Relaxed structures: Ba2CdZnO2S2

One point defect at a time was put into Ba2CdZnO2S2: O vacancy (next to 1 Cd); S vacancy (next to 3 Zn). The perfect cell has 32 atoms. Its lattice was held, and the atoms relaxed.

Ba2CdZnO2S2 (P3m1), relaxed in PBEsol:
{"group": "P3m1", "cell": {"a": 4.097, "c": 12.103}, "sites": [["Ba", "1a", 0, 0, 0.0001], ["Ba", "1b", "1/3", "2/3", 0.518], ["Cd", "1c", "2/3", "1/3", 0.2752], ["O", "1c", "2/3", "1/3", 0.4503], ["O", "1c", "2/3", "1/3", 0.9327], ["S", "1a", 0, 0, 0.7162], ["S", "1b", "1/3", "2/3", 0.1961], ["Zn", "1c", "2/3", "1/3", 0.7774]]}

Ba2CdZnO2S2 (P3m1), relaxed in r2SCAN:
{"group": "P3m1", "cell": {"a": 4.134, "c": 12.283}, "sites": [["Ba", "1a", 0, 0, 0.5177], ["Ba", "1c", "2/3", "1/3", 0.9997], ["Cd", "1b", "1/3", "2/3", 0.276], ["O", "1b", "1/3", "2/3", 0.4491], ["O", "1b", "1/3", "2/3", 0.9313], ["S", "1a", 0, 0, 0.1969], ["S", "1c", "2/3", "1/3", 0.7168], ["Zn", "1b", "1/3", "2/3", 0.7783]]}

A neutral O vacancy (next to 1 Cd) in Ba2CdZnO2S2 (P3m1), 32-atom cell, relaxed in HSE06:
{"group": "P3m1", "cell": {"a": 8.259, "c": 12.335}, "sites": [["Ba", "1b", "1/3", "2/3", 0.4951], ["Ba", "1c", "2/3", "1/3", 0.0008], ["Ba", "3d", 0.166, 0.332, 0.9966], ["Ba", "3d", 0.3439, 0.172, 0.4811], ["Cd", "1a", 0, 0, 0.6892], ["Cd", "3d", 0.5049, 0.0097, 0.7268], ["O", "1a", 0, 0, 0.0702], ["O", "3d", 0.0031, 0.5015, 0.07], ["O", "3d", 0.5048, 0.0096, 0.5509], ["S", "1b", "1/3", "2/3", 0.7939], ["S", "1c", "2/3", "1/3", 0.2868], ["S", "3d", 0.1666, 0.3331, 0.2895], ["S", "3d", 0.3319, 0.166, 0.806], ["Zn", "1a", 0, 0, 0.2221], ["Zn", "3d", 0.0045, 0.5023, 0.222]]}

A neutral O vacancy (next to 1 Cd) in Ba2CdZnO2S2 (P3m1), 32-atom cell, relaxed in PBEsol:
{"group": "P3m1", "cell": {"a": 8.193, "c": 12.103}, "sites": [["Ba", "1b", "1/3", "2/3", 0.4932], ["Ba", "1c", "2/3", "1/3", 0.9999], ["Ba", "3d", 0.1661, 0.3323, 0.9965], ["Ba", "3d", 0.3414, 0.1707, 0.4812], ["Cd", "1a", 0, 0, 0.6882], ["Cd", "3d", 0.5048, 0.0095, 0.7278], ["O", "1a", 0, 0, 0.0696], ["O", "3d", 0.0025, 0.5012, 0.0694], ["O", "3d", 0.5046, 0.0093, 0.5491], ["S", "1b", "1/3", "2/3", 0.795], ["S", "1c", "2/3", "1/3", 0.2876], ["S", "3d", 0.1667, 0.3333, 0.2893], ["S", "3d", 0.33, 0.165, 0.8058], ["Zn", "1a", 0, 0, 0.224], ["Zn", "3d", 0.0033, 0.5017, 0.2239]]}

A neutral O vacancy (next to 1 Cd) in Ba2CdZnO2S2 (P3m1), 32-atom cell, relaxed in r2SCAN:
{"group": "P3m1", "cell": {"a": 8.268, "c": 12.283}, "sites": [["Ba", "1b", "1/3", "2/3", 0.4939], ["Ba", "1c", "2/3", "1/3", 0.0007], ["Ba", "3d", 0.1661, 0.3321, 0.9967], ["Ba", "3d", 0.3426, 0.1713, 0.481], ["Cd", "1a", 0, 0, 0.6876], ["Cd", "3d", 0.5049, 0.0099, 0.7273], ["O", "1a", 0, 0, 0.0709], ["O", "3d", 0.0028, 0.5014, 0.0706], ["O", "3d", 0.5047, 0.0095, 0.5506], ["S", "1b", "1/3", "2/3", 0.7943], ["S", "1c", "2/3", "1/3", 0.2863], ["S", "3d", "1/6", "1/3", 0.2886], ["S", "3d", 0.331, 0.1655, 0.8058], ["Zn", "1a", 0, 0, 0.2229], ["Zn", "3d", 0.0041, 0.502, 0.2228]]}

A neutral S vacancy (next to 3 Zn) in Ba2CdZnO2S2 (P3m1), 32-atom cell, relaxed in HSE06:
31
Lattice="8.2593 0 0 -4.1296 7.1528 0 0 0 12.3345" pbc="T T T"
Ba 0.011 7.072 0.041
Ba 5.98 3.599 0.339
O 6.183 1.138 0.843
O 2.133 1.289 0.842
O -0.06 4.672 0.87
O 3.91 5.011 0.939
Zn 2.57 1.522 2.634
Zn 3.333 5.64 2.636
Zn 6.378 0.855 2.75
Zn -0.032 4.434 2.744
S -0.086 7.12 3.513
S -1.827 3.21 3.603
S 2.066 3.6 3.584
Ba -2.059 5.881 5.847
Ba 4.164 2.354 5.903
Ba 2.024 5.947 6.022
Ba 0.024 2.369 6.077
O 2.117 1.084 6.77
O 6.197 1.173 6.826
O -0.053 4.771 6.822
O 4.126 4.758 6.782
Cd 2.113 1.132 8.896
Cd 4.146 4.746 8.907
Cd 6.174 1.219 8.951
Cd -0.045 4.791 8.952
S 0.031 2.383 9.825
S 4.123 2.382 9.945
S 2.062 5.964 9.867
S -2.086 5.934 9.971
Ba 0.03 0.148 12.216
Ba 2.021 3.648 12.238

A neutral S vacancy (next to 3 Zn) in Ba2CdZnO2S2 (P3m1), 32-atom cell, relaxed in PBEsol:
31
Lattice="8.1934 0 0 -4.0967 7.0957 0 0 0 12.1029" pbc="T T T"
Ba 0.013 7.016 0.03
Ba 5.931 3.573 0.325
O 6.137 1.129 0.816
O 2.11 1.269 0.825
O -0.061 4.637 0.838
O 3.886 4.978 0.935
Zn 2.552 1.505 2.608
Zn 3.275 5.627 2.604
Zn 6.328 0.844 2.717
Zn -0.028 4.415 2.711
S -0.058 7.047 3.434
S -1.815 3.178 3.529
S 2.061 3.587 3.516
Ba -2.062 5.824 5.69
Ba 4.13 2.33 5.783
Ba 2.001 5.903 5.91
Ba 0.033 2.346 5.957
O 2.109 1.054 6.624
O 4.086 4.711 6.637
O 6.153 1.171 6.683
O -0.071 4.736 6.666
Cd 2.098 1.111 8.743
Cd 6.13 1.217 8.802
Cd 4.112 4.703 8.753
Cd -0.047 4.76 8.791
S 0.038 2.372 9.648
S 2.046 5.918 9.688
S 4.089 2.359 9.778
S -2.072 5.876 9.807
Ba 0.032 0.149 11.978
Ba 2.012 3.62 12.02

A neutral S vacancy (next to 3 Zn) in Ba2CdZnO2S2 (P3m1), 32-atom cell, relaxed in r2SCAN:
31
Lattice="8.2677 0 0 -4.1338 7.16 0 0 0 12.283" pbc="T T T"
Ba 0.008 7.054 0.069
Ba 5.962 3.602 0.317
O 6.18 1.14 0.84
O 2.151 1.312 0.852
O -0.06 4.628 0.873
O 3.91 5.041 0.958
Zn 2.622 1.564 2.63
Zn 3.311 5.701 2.625
Zn 6.354 0.834 2.746
Zn -0.007 4.253 2.708
S 4.072 0.029 3.498
S -1.832 3.178 3.584
S 2.083 3.617 3.571
Ba -2.076 5.885 5.75
Ba 4.165 2.358 5.897
Ba 2.011 5.968 5.987
Ba 0.033 2.367 6.062
O 2.125 1.06 6.743
O 4.124 4.78 6.744
O 6.209 1.183 6.803
O -0.078 4.786 6.777
Cd 2.116 1.113 8.869
Cd 6.185 1.228 8.929
Cd -0.057 4.814 8.908
Cd 4.15 4.763 8.867
S 0.037 2.4 9.778
S 2.06 5.978 9.826
S 4.124 2.387 9.901
S -2.094 5.932 9.961
Ba 0.038 0.179 12.177
Ba 2.044 3.66 12.167
